Computed properties of ZrTaIrZn (P4mm)

This crystal was derived from ScTaPtZn (P4mm; itself made from CuZr by substitution) by replacing Sc by Zr, then replacing Pt by Ir.

Method
Structure relaxed by PBEsol in the program VASP.

Computing times, on virtual CPUs of a shared server
Method | k-points | One run
PBEsol (VASP) | 12×12×7 | 55 s on 1 CPU
rSCAN (VASP) | 12×12×7 | 5.1 min on 1 CPU
One run is the wall time to compute the 4-atom cell from scratch, at fixed geometry with those k-points, plus any analysis of its bands, orbitals and charges, which differs between methods.

A machine-learned potential finds that this structure, once disturbed, distorts and gains at least 38 meV per atom. The density of states is a broadened average over interpolated bands, and can be 20% or more from the value at the Fermi level itself. The Fermi velocity is from interpolated bands, which at times puts it 10 to 20% too low.

Structure
The crystal is tetragonal (P4mm). Its primitive cell in JSON:
{"lattice_angstrom": [[3.2272, 0.0, 0.0], [0.0, 3.2272, 0.0], [0.0, 0.0, 6.4997]], "species": ["Zr", "Zn", "Ta", "Ir"], "fractional": [[0.5, 0.5, 0.7529], [0.0, 0.0, 0.0214], [0.5, 0.5, 0.2603], [0.0, 0.0, 0.4653]]}

Properties
Formation energy (eV/atom): PBEsol gives −0.317
Volume per atom (Å³): PBEsol gives 16.92
Density of states at E_F (states/eV per atom): PBEsol gives 0.81
Mean Fermi velocity (10⁵ m/s): PBEsol gives 3.5

It has no band gap in PBEsol, and the states at the Fermi level are mainly Zr d, Ta d and Ir d. The machine-learned potential MACE-MPA-0 has no result, as it relaxes the crystal to another structure.